Relaxed structures: Sr3NSb

In Sr3NSb, a fraction x of the Sr atoms was replaced by Mg. Every composition used one cell of 10 atoms with 6 of these sites, and the atoms and the lattice relaxed.

Sr3NSb (Pm-3m), relaxed in N12 (VASP):
{"group": "Pm-3m", "cell": {"a": 5.145}, "sites": [["N", "1b", 0.5, 0.5, 0.5], ["Sb", "1a", 0, 0, 0], ["Sr", "3c", 0, 0.5, 0.5]]}

Sr2MgNSb (P4/mmm), relaxed in r2SCAN (VASP):
{"group": "P4/mmm", "cell": {"a": 5.305, "c": 4.31}, "sites": [["Mg", "1c", 0.5, 0.5, 0], ["N", "1d", 0.5, 0.5, 0.5], ["Sb", "1a", 0, 0, 0], ["Sr", "2e", 0, 0.5, 0.5]]}

Sr2MgNSb (P4/mmm), relaxed in PBEsol (VASP):
{"group": "P4/mmm", "cell": {"a": 5.25, "c": 4.282}, "sites": [["Mg", "1c", 0.5, 0.5, 0], ["N", "1d", 0.5, 0.5, 0.5], ["Sb", "1a", 0, 0, 0], ["Sr", "2e", 0, 0.5, 0.5]]}

Sr2MgNSb (P4/mmm), relaxed in N12 (VASP):
{"group": "P4/mmm", "cell": {"a": 5.251, "c": 4.248}, "sites": [["Mg", "1c", 0.5, 0.5, 0], ["N", "1d", 0.5, 0.5, 0.5], ["Sb", "1a", 0, 0, 0], ["Sr", "2e", 0, 0.5, 0.5]]}

Sr2MgNSb (P4/mmm), relaxed in LDA (Quantum ESPRESSO):
{"group": "P4/mmm", "cell": {"a": 5.178, "c": 4.231}, "sites": [["Mg", "1c", 0.5, 0.5, 0], ["N", "1d", 0.5, 0.5, 0.5], ["Sb", "1a", 0, 0, 0], ["Sr", "2e", 0, 0.5, 0.5]]}

SrMg2NSb (P4/mmm), relaxed in r2SCAN (VASP):
{"group": "P4/mmm", "cell": {"a": 4.481, "c": 5.119}, "sites": [["Mg", "2e", 0, 0.5, 0.5], ["N", "1d", 0.5, 0.5, 0.5], ["Sb", "1a", 0, 0, 0], ["Sr", "1c", 0.5, 0.5, 0]]}

SrMg2NSb (P4/mmm), relaxed in PBEsol (VASP):
{"group": "P4/mmm", "cell": {"a": 4.458, "c": 5.077}, "sites": [["Mg", "2e", 0, 0.5, 0.5], ["N", "1d", 0.5, 0.5, 0.5], ["Sb", "1a", 0, 0, 0], ["Sr", "1c", 0.5, 0.5, 0]]}

SrMg2NSb (P4/mmm), relaxed in N12 (VASP):
{"group": "P4/mmm", "cell": {"a": 4.436, "c": 5.047}, "sites": [["Mg", "2e", 0, 0.5, 0.5], ["N", "1d", 0.5, 0.5, 0.5], ["Sb", "1a", 0, 0, 0], ["Sr", "1c", 0.5, 0.5, 0]]}

SrMg2NSb (P4/mmm), relaxed in LDA (Quantum ESPRESSO):
{"group": "P4/mmm", "cell": {"a": 4.407, "c": 5.013}, "sites": [["Mg", "2e", 0, 0.5, 0.5], ["N", "1d", 0.5, 0.5, 0.5], ["Sb", "1a", 0, 0, 0], ["Sr", "1c", 0.5, 0.5, 0]]}

SrMg5N2Sb2 (I4/mmm), relaxed in N12 (VASP):
{"group": "I4/mmm", "cell": {"a": 6.21, "c": 9.222}, "sites": [["Mg", "2a", 0, 0, 0], ["Mg", "8f", 0.25, 0.25, 0.25], ["N", "4e", 0, 0, 0.2288], ["Sb", "4c", 0, 0.5, 0], ["Sr", "2b", 0, 0, 0.5]]}

Mg3NSb (Pm-3m), relaxed in N12 (VASP):
{"group": "Pm-3m", "cell": {"a": 4.299}, "sites": [["Mg", "3c", 0, 0.5, 0.5], ["N", "1b", 0.5, 0.5, 0.5], ["Sb", "1a", 0, 0, 0]]}
